Monoclinic V3MoCu2O8 from first principles

The starting structure is that of Li2Mn3GaO8 (P2/c), with Mn replaced by V, Ga replaced by Mo, and Li replaced by Cu.

VASP relaxed the atoms and the lattice in PBE+U, with PBE PAW potentials (O, V_pv, Cu, Mo_pv), a 520 eV cutoff, Gaussian smearing of 0.05 eV, U = 3.25 eV on V d, U = 4.38 eV on Mo d and 5×4×3 k-points along the computed cell's own vectors. r2SCAN was run once at that geometry, with no U, from the same starting spins. The spins are collinear and spin–orbit coupling is left out, so no moment has an orbital part. An atom's moment is the part within a sphere round it, so the atoms' moments needn't add up to the cell's. In a test, such moments on V to Ni lay typically 0.2 to 0.4 μB from measured ordered moments. In a test, a search of spin orders like the one below ended with antiparallel spins for three in four known antiferromagnets, and with parallel ones for seven in eight ferromagnets.

Computing times, on virtual CPUs of a shared Intel Xeon server
Method | k-points | Work | Runs | Total CPU time
PBE+U (VASP) | 5×4×3 | 1 cell of 28 atoms, relaxed | 12 | 51 h
r2SCAN (VASP) | 5×4×3 | 1 cell of 28 atoms, fixed geometry | 1 | 3.9 h
A total includes any relaxation, mostly from another method's geometry, and further runs for band edges, spin states, other properties or references, whose cells and meshes can differ.

The relaxed crystal lies within 0.1 Å of the higher symmetry R-3m. In a test of crystals so near a higher symmetry, about one in twenty had stopped over 1 meV per atom short of its minimum. In a metal, r2SCAN tends to overstate moments. The PBE+U formation energy is against the pure elements, each relaxed by the same method but with no U on V or Mo. It includes the fitted corrections of Wang et al. (2021) that the Materials Project uses: −0.687 eV for each O, −1.700 eV for each V and −3.202 eV for each Mo. In a test on known compounds, such values lay typically 0.05 eV per atom from measured enthalpies, and over 0.18 in one case of ten. It doesn't show whether the crystal is stable against other compounds.

The crystal is monoclinic, C2/m (No. 12), with a = 10.594 Å, b = 6.045 Å, c = 6.114 Å, β = 125.0°. These and the sites are of the conventional cell, and the computed one has 28 atoms.

Element | Site | Position | Spin moment in PBE+U (μB) | Spin moment in r2SCAN (μB)
O | 4i | 0.2359, 0, 0.2082 | 0.05 | −0.03
O | 4i | 0.7561, 0, 0.2281 | 0.04 | −0.04
O | 8j | 0.0109, 0.2282, 0.7578 | 0.02 | 0.00
V | 4e | 1/4, 1/4, 0 | −1.76 | 1.65
V | 2a | 0, 0, 0 | 1.86 | −1.74
Cu | 4i | 0.3673, 0, 0.6098 | 0.29 | −0.01
Mo | 2c | 0, 0, 1/2 | 1.84 | −1.40

Property | Method and value
Net spin moment of the 28-atom cell | PBE+U gives 1.97 μB, r2SCAN gives 0.03 μB
Formation energy | PBE+U gives −1.947 eV/atom
Volume | PBE+U gives 11.46 Å³ per atom

In PBE+U the state given has antiparallel spins that don't cancel, and no gap or one of under 0.1 eV. Its spins started with sizes of 3 μB on V and 1 μB on Mo. The crystal was first relaxed from a start with parallel spins, and two other patterns of signs were then tried at that geometry. The lower lay 2 meV per atom of Mo or V below the first state, so it was relaxed in its turn and is the one given. The first had parallel spins, with a net moment of 14.00 μB for this cell. So small a difference leaves the true order open. The relaxation kept the symmetry of the atoms and their starting spins. Any distortions of under 0.02 Å were then averaged out. The crystal started in the space group P2/c and ended in C2/m. That change may belong to this one state at 0 K, and need not be seen in a sample. r2SCAN reached another spin state than PBE+U did.